Relaxed structures: La2Rh4FeAs3

In La2Rh4FeAs3, every As atom was replaced by P, Sb or Bi. Each began in the structure of La2Rh4FeAs3, and the atoms and the lattice relaxed within its symmetry.

La2Rh4FeAs3 (P-4m2), spin-polarized, relaxed in r2SCAN:
{"group": "P-4m2", "cell": {"a": 4.224, "c": 10.228}, "sites": [["As", "1b", 0.5, 0.5, 0], ["As", "2g", 0, 0.5, 0.636], ["Fe", "1a", 0, 0, 0], ["La", "2g", 0, 0.5, 0.2441], ["Rh", "1c", 0.5, 0.5, 0.5], ["Rh", "1d", 0, 0, 0.5], ["Rh", "2g", 0, 0.5, 0.8746]]}

La2Rh4FeAs3 (P-4m2), spin-polarized, relaxed in HSE03:
{"group": "P-4m2", "cell": {"a": 4.201, "c": 10.25}, "sites": [["As", "1b", 0.5, 0.5, 0], ["As", "2g", 0, 0.5, 0.636], ["Fe", "1a", 0, 0, 0], ["La", "2g", 0, 0.5, 0.2463], ["Rh", "1c", 0.5, 0.5, 0.5], ["Rh", "1d", 0, 0, 0.5], ["Rh", "2g", 0, 0.5, 0.8731]]}

La2Rh4FeAs3 (P-4m2), spin-polarized, relaxed in HSE06:
{"group": "P-4m2", "cell": {"a": 4.19, "c": 10.274}, "sites": [["As", "1b", 0.5, 0.5, 0], ["As", "2g", 0, 0.5, 0.6366], ["Fe", "1a", 0, 0, 0], ["La", "2g", 0, 0.5, 0.2463], ["Rh", "1c", 0.5, 0.5, 0.5], ["Rh", "1d", 0, 0, 0.5], ["Rh", "2g", 0, 0.5, 0.8729]]}

La2Rh4FeP3 (P-4m2), spin-polarized, relaxed in PBEsol:
{"group": "P-4m2", "cell": {"a": 4.091, "c": 9.845}, "sites": [["Fe", "1a", 0, 0, 0], ["La", "2g", 0, 0.5, 0.2434], ["P", "1b", 0.5, 0.5, 0], ["P", "2g", 0, 0.5, 0.6347], ["Rh", "1c", 0.5, 0.5, 0.5], ["Rh", "1d", 0, 0, 0.5], ["Rh", "2g", 0, 0.5, 0.8729]]}

La2Rh4FeP3 (P-4m2), spin-polarized, relaxed in HSE03:
{"group": "P-4m2", "cell": {"a": 4.104, "c": 9.977}, "sites": [["Fe", "1a", 0, 0, 0], ["La", "2g", 0, 0.5, 0.2472], ["P", "1b", 0.5, 0.5, 0], ["P", "2g", 0, 0.5, 0.6351], ["Rh", "1c", 0.5, 0.5, 0.5], ["Rh", "1d", 0, 0, 0.5], ["Rh", "2g", 0, 0.5, 0.8707]]}

La2Rh4FeP3 (P-4m2), spin-polarized, relaxed in HSE06:
{"group": "P-4m2", "cell": {"a": 4.099, "c": 9.977}, "sites": [["Fe", "1a", 0, 0, 0], ["La", "2g", 0, 0.5, 0.2473], ["P", "1b", 0.5, 0.5, 0], ["P", "2g", 0, 0.5, 0.6353], ["Rh", "1c", 0.5, 0.5, 0.5], ["Rh", "1d", 0, 0, 0.5], ["Rh", "2g", 0, 0.5, 0.8708]]}

La2Rh4FeSb3 (P-4m2), spin-polarized, relaxed in PBEsol:
{"group": "P-4m2", "cell": {"a": 4.345, "c": 10.684}, "sites": [["Fe", "1a", 0, 0, 0], ["La", "2g", 0, 0.5, 0.2389], ["Rh", "1c", 0.5, 0.5, 0.5], ["Rh", "1d", 0, 0, 0.5], ["Rh", "2g", 0, 0.5, 0.8761], ["Sb", "1b", 0.5, 0.5, 0], ["Sb", "2g", 0, 0.5, 0.6368]]}

La2Rh4FeSb3 (P-4m2), spin-polarized, relaxed in HSE03:
{"group": "P-4m2", "cell": {"a": 4.439, "c": 10.51}, "sites": [["Fe", "1a", 0, 0, 0], ["La", "2g", 0, 0.5, 0.2443], ["Rh", "1c", 0.5, 0.5, 0.5], ["Rh", "1d", 0, 0, 0.5], ["Rh", "2g", 0, 0.5, 0.8768], ["Sb", "1b", 0.5, 0.5, 0], ["Sb", "2g", 0, 0.5, 0.6327]]}

La2Rh4FeSb3 (P-4m2), spin-polarized, relaxed in HSE06:
{"group": "P-4m2", "cell": {"a": 4.437, "c": 10.495}, "sites": [["Fe", "1a", 0, 0, 0], ["La", "2g", 0, 0.5, 0.2442], ["Rh", "1c", 0.5, 0.5, 0.5], ["Rh", "1d", 0, 0, 0.5], ["Rh", "2g", 0, 0.5, 0.8768], ["Sb", "1b", 0.5, 0.5, 0], ["Sb", "2g", 0, 0.5, 0.6326]]}

La2Rh4FeBi3 (P-4m2), spin-polarized, not the ground state, relaxed in PBEsol:
{"group": "P-4m2", "cell": {"a": 4.41, "c": 11.025}, "sites": [["Bi", "1b", 0.5, 0.5, 0], ["Bi", "2g", 0, 0.5, 0.638], ["Fe", "1a", 0, 0, 0], ["La", "2g", 0, 0.5, 0.235], ["Rh", "1c", 0.5, 0.5, 0.5], ["Rh", "1d", 0, 0, 0.5], ["Rh", "2g", 0, 0.5, 0.8758]]}

La2Rh4FeBi3 (P-4m2), spin-polarized, not the ground state, relaxed in HSE03:
{"group": "P-4m2", "cell": {"a": 4.529, "c": 10.741}, "sites": [["Bi", "1b", 0.5, 0.5, 0], ["Bi", "2g", 0, 0.5, 0.6339], ["Fe", "1a", 0, 0, 0], ["La", "2g", 0, 0.5, 0.2429], ["Rh", "1c", 0.5, 0.5, 0.5], ["Rh", "1d", 0, 0, 0.5], ["Rh", "2g", 0, 0.5, 0.8782]]}

La2Rh4FeBi3 (P-4m2), spin-polarized, not the ground state, relaxed in HSE06:
{"group": "P-4m2", "cell": {"a": 4.526, "c": 10.727}, "sites": [["Bi", "1b", 0.5, 0.5, 0], ["Bi", "2g", 0, 0.5, 0.6337], ["Fe", "1a", 0, 0, 0], ["La", "2g", 0, 0.5, 0.2426], ["Rh", "1c", 0.5, 0.5, 0.5], ["Rh", "1d", 0, 0, 0.5], ["Rh", "2g", 0, 0.5, 0.8782]]}

La2Rh4FeSb3 (P-4m2), held on the lattice of La2Rh4FeAs3, spin-polarized, relaxed in r2SCAN:
{"group": "P-4m2", "cell": {"a": 4.224, "c": 10.228}, "sites": [["Fe", "1a", 0, 0, 0], ["La", "2g", 0, 0.5, 0.2414], ["Rh", "1c", 0.5, 0.5, 0.5], ["Rh", "1d", 0, 0, 0.5], ["Rh", "2g", 0, 0.5, 0.8762], ["Sb", "1b", 0.5, 0.5, 0], ["Sb", "2g", 0, 0.5, 0.6376]]}

La2Rh4FeSb3 (P-4m2), held on the lattice of La2Rh4FeAs3, spin-polarized, relaxed in PBEsol:
{"group": "P-4m2", "cell": {"a": 4.179, "c": 10.149}, "sites": [["Fe", "1a", 0, 0, 0], ["La", "2g", 0, 0.5, 0.2401], ["Rh", "1c", 0.5, 0.5, 0.5], ["Rh", "1d", 0, 0, 0.5], ["Rh", "2g", 0, 0.5, 0.8765], ["Sb", "1b", 0.5, 0.5, 0], ["Sb", "2g", 0, 0.5, 0.6384]]}

La2Rh4FeSb3 (P-4m2), held on the lattice of La2Rh4FeAs3, spin-polarized, relaxed in HSE03:
{"group": "P-4m2", "cell": {"a": 4.202, "c": 10.245}, "sites": [["Fe", "1a", 0, 0, 0], ["La", "2g", 0, 0.5, 0.2425], ["Rh", "1c", 0.5, 0.5, 0.5], ["Rh", "1d", 0, 0, 0.5], ["Rh", "2g", 0, 0.5, 0.8752], ["Sb", "1b", 0.5, 0.5, 0], ["Sb", "2g", 0, 0.5, 0.6377]]}

La2Rh4FeSb3 (P-4m2), held on the lattice of La2Rh4FeAs3, spin-polarized, relaxed in HSE06:
{"group": "P-4m2", "cell": {"a": 4.19, "c": 10.27}, "sites": [["Fe", "1a", 0, 0, 0], ["La", "2g", 0, 0.5, 0.2421], ["Rh", "1c", 0.5, 0.5, 0.5], ["Rh", "1d", 0, 0, 0.5], ["Rh", "2g", 0, 0.5, 0.8749], ["Sb", "1b", 0.5, 0.5, 0], ["Sb", "2g", 0, 0.5, 0.6381]]}
